ZrIrRhNi (Pmmm)

This crystal was built from HfIrRhNi (Pmmm) by replacing Hf by Zr.

Method
We optimised the atoms and lattice with plane-wave r2SCAN in our DFT code, keeping the symmetry. For comparison we relaxed it with PBEsol (our DFT code).

Computing times, on virtual CPUs of a shared AMD EPYC server
Method | k-points | One run
r2SCAN (our DFT code) | 10×10×10 | 63 s on 1 CPU
PBEsol (our DFT code) | 10×10×10 | 44 s on 1 CPU
r2SCAN+rVV10 (VASP) | 10×10×10 | not given
mBEEF (VASP) | 10×10×10 | not given
HSEsol (our DFT code) | 8×8×8 | 52 s on 4 CPUs
HSE06 (our DFT code) | 8×8×8 | 95 s on 4 CPUs
One run is the wall time to compute the 4-atom cell from scratch, at fixed geometry with those k-points, plus any analysis of its bands, orbitals and charges, which differs between methods.

The properties listed below are for a state with no moment on Ni. The plasma energy is the unscreened one, from the bands' slopes on the Fermi surface, which was sampled on a fine grid of its own, and not on the k-mesh. It is not the plasmon's energy, which is shifted by transitions between bands. Among metals that have been measured, Drude fits to optical data mostly come within 10% of such values for simple and noble metals. They are up to about 40% lower for transition metals and their compounds, and lower still for strongly correlated ones. The mean over directions is a root mean square. Spin-orbit coupling can matter with Ir: in tests on metals with 5d elements, it lowered the plasma energy by 5% typically and 17% at most. The resistivity is only the part that phonons cause in a perfect, ordered crystal, by the Boltzmann equation with harmonic phonons and no thermal expansion. In tests, half of 74 compounds measured 1.1 to 2 times r2SCAN's value, or 1.2 to 2.1 times PBEsol's, in part from their defects. A quarter measured more, carbides often several times as much, and a few about a third less than was computed. Spin-orbit coupling is left out, and can matter with Ir: in tests with Ta, W, Re, Ir and Pt, leaving it out put the resistivity 4 to 36% low. The mean over directions is the inverse of the mean conductivity, and is near a polycrystal's value.

Structure
data_ZrIrRhNi
_symmetry_space_group_name_H-M 'Pmmm'
_symmetry_Int_Tables_number 47
_cell_length_a 3.78
_cell_length_b 3.91
_cell_length_c 3.947
_cell_angle_alpha 90
_cell_angle_beta 90
_cell_angle_gamma 90
loop_
_atom_site_label
_atom_site_fract_x
_atom_site_fract_y
_atom_site_fract_z
Ni1 0 0.5 0.5
Rh1 0.5 0.5 0
Zr1 0 0 0
Ir1 0.5 0 0.5

Stability
At 0 K, r2SCAN finds no imaginary vibration in a supercell of 144 atoms.

Properties
Property | r2SCAN | PBEsol
Formation energy (eV/atom) | −0.650 | −0.621
Volume per atom (Å³) | 14.58 | 14.33
Resistivity from phonons at 300 K (mean over directions), in μΩ cm | 15.4 | 14.4
Drude plasma energy (mean over directions), in eV | 5.21 | 5.21

It has no band gap in r2SCAN, and the states at the Fermi level are mainly Ni d, Rh d and Ir d. It has none in HSEsol or HSE06 either.